Relaxed structures: Ta2WGe6

A uniaxial stress strained Ta2WGe6 along [100]. Positive strain is tensile. Indices refer to the conventional cell of the ordered crystal (C222). On the hexagonal axes of the simpler crystal in which Ta and W aren't told apart, [100] is of the type <11-20>. The atoms and the rest of the lattice relaxed, so that the only stress is the imposed one.

Ta2WGe6 (C222), -1.5% uniaxial strain along [100], relaxed in PBE (VASP):
{"group": "C222", "cell": {"a": 4.884, "b": 8.687, "c": 6.773}, "sites": [["Ge", "4g", 0, 0.1648, 0], ["Ge", "8l", 0.2472, 0.0811, 0.6688], ["Ta", "4k", 0.25, 0.25, 0.3359], ["W", "2b", 0, 0.5, 0]]}

Ta2WGe6 (C222), -3% uniaxial strain along [100], relaxed in PBE (VASP):
{"group": "C222", "cell": {"a": 4.809, "b": 8.724, "c": 6.79}, "sites": [["Ge", "4g", 0, 0.1639, 0], ["Ge", "8l", 0.2474, 0.0811, 0.6687], ["Ta", "4k", 0.25, 0.25, 0.3365], ["W", "2b", 0, 0.5, 0]]}

Ta2WGe6 (C222), -4.5% uniaxial strain along [100], relaxed in PBE (VASP):
{"group": "C222", "cell": {"a": 4.735, "b": 8.768, "c": 6.805}, "sites": [["Ge", "4g", 0, 0.1631, 0], ["Ge", "8l", 0.2474, 0.0812, 0.6686], ["Ta", "4k", 0.25, 0.25, 0.3372], ["W", "2b", 0, 0.5, 0]]}

Ta2WGe6 (C222), -4.5% uniaxial strain along [100], other dimensions held, relaxed in PBE (VASP):
{"group": "C222", "cell": {"a": 4.735, "b": 8.657, "c": 6.757}, "sites": [["Ge", "4g", 0, 0.1637, 0], ["Ge", "8l", 0.247, 0.0809, 0.6685], ["Ta", "4k", 0.25, 0.25, 0.3368], ["W", "2b", 0, 0.5, 0]]}
